Crystal record: In2AlP2Bi (P-3m1)

In2AlP2Bi was derived from In2AlP2Sb (P-3m1; itself made from InP by substitution) by replacing Sb by Bi.

Method
The geometry is from r2SCAN (VASP, 450 eV cutoff) under symmetry constraints. Values from PBEsol (VASP), the machine-learned potential PET-MAD-S 1.6 and MS0 (VASP) follow a separate relaxation.

Computing times, on virtual CPUs of a shared Intel Xeon server
Method | k-points | One run
r2SCAN (VASP) | 12×12×4 | not given
r2SCAN (GPAW) | 12×12×4 | 2.4 min on 6 CPUs
PBEsol (VASP) | 12×12×4 | not given
r2SCAN+rVV10 (VASP) | 12×12×4 | not given
MS0 (VASP) | 12×12×4 | not given
HSE06 (VASP) | 10×10×4 | not given
PET-MAD-S 1.6 | n/a | under 1 s on 1 CPU
One run is the wall time to compute the 6-atom cell from scratch, at fixed geometry with those k-points, plus any analysis of its bands, orbitals and charges, which differs between methods. HSE06 (VASP) takes its exact exchange from every second k-point along each axis.

The formation energy's elemental references include orthorhombic P. MS0 is the first meta-GGA “made simple”. The density of states is a broadened average over interpolated bands, and can be 20% or more from the value at the Fermi level itself.

Structure
The crystal is trigonal (P-3m1). Its primitive cell in POSCAR format:
In2AlP2Bi
1.0
3.7968 0 0
-1.8984 3.2881 0
0 0 10.7296
Al P In Bi
1 2 2 1
Direct
0 0 0
0.6667 0.3333 0.1267
0.3333 0.6667 0.8733
0.6667 0.3333 0.7249
0.3333 0.6667 0.2751
0 0 0.5

Stability
At 0 K, PBEsol finds no imaginary vibration at the zone centre.

Properties
Property | r2SCAN | PBEsol | PET-MAD-S 1.6 | MS0
Formation energy (eV/atom) | −0.122 | −0.112 | −0.137 | −0.068
Volume per atom (Å³) | 22.32 | 21.86 | 22.32 | 22.07
Bulk modulus (GPa) | n/a | 69 | 65 | n/a
Density of states at E_F (states/eV per atom) | 0.33 | 0.35 | n/a | 0.33
Highest phonon at Γ (cm⁻¹) | n/a | 279 | 275 | n/a

It has no band gap in r2SCAN. It has none in HSE06 either.